Trigonal Al4GaP7N12 from first principles

This crystal was built from AlB2N3 (P3m1; itself made from BN by substitution) by replacing 12.5% of the B by Ga in an ordered pattern, then replacing B by P.

Method
PBEsol: plane-wave DFT (our DFT code), gave the structure
PET-OMat-S: machine-learned potential, relaxed for itself

Computing times, on virtual CPUs of a shared Intel Xeon (Granite Rapids) server
Method | k-points | One run
PBEsol (our DFT code) | 7×7×5 | 4.4 min on 1 CPU
r2SCAN (our DFT code) | 7×7×5 | 2.2 min on 1 CPU
HSE03 (our DFT code) | 4×4×3 | 4.9 min on 2 CPUs
PET-OMat-S | n/a | under 1 s on 1 CPU
One run is the wall time to compute the 24-atom cell from scratch, at fixed geometry with those k-points, plus any analysis of its bands, orbitals and charges, which differs between methods.

The cell's proportions changed by 22% as it relaxed. A machine-learned potential finds that this structure, once disturbed, distorts and gains at least 324 meV per atom. The density of states is a broadened average over interpolated bands, and can be 20% or more from the value at the Fermi level itself. The formation energy's elemental references include orthorhombic P.

Properties
Method | Formation energy (eV/atom) | Volume per atom (Å³) | Density of states within 0.4 eV of E_F (states/eV per atom) | Highest phonon at Γ (cm⁻¹)
PBEsol | −0.109 | 10.79 | 0.17 | 1021
PET-OMat-S | −0.061 | 11.31 | n/a | 1008

It has no band gap in PBEsol, and the states at the Fermi level are mainly N p and P p. In VASP, PBEsol gives a formation energy of −0.152 eV/atom.

Stability
At 0 K, PBEsol finds it unstable, with imaginary vibration at the zone centre (down to 700i cm⁻¹).

Structure
data_Al4GaP7N12
_symmetry_space_group_name_H-M 'P3m1'
_symmetry_Int_Tables_number 156
_cell_length_a 6.68
_cell_length_b 6.68
_cell_length_c 6.701
_cell_angle_alpha 90
_cell_angle_beta 90
_cell_angle_gamma 120
loop_
_atom_site_label
_atom_site_fract_x
_atom_site_fract_y
_atom_site_fract_z
Ga1 0 0 0.9831
P1 0.5132 0.0264 0.9912
P2 0.1836 0.3673 0.3115
P3 0.6667 0.3333 0.3327
N1 0.3909 0.1954 0.9353
N2 0.3333 0.6667 0.9735
N3 0.1727 0.3453 0.5747
N4 0.6667 0.3333 0.5737
N5 0 0 0.2776
N6 0.5335 0.0671 0.2516
Al1 0.3076 0.1538 0.662
Al2 0.3333 0.6667 0.6806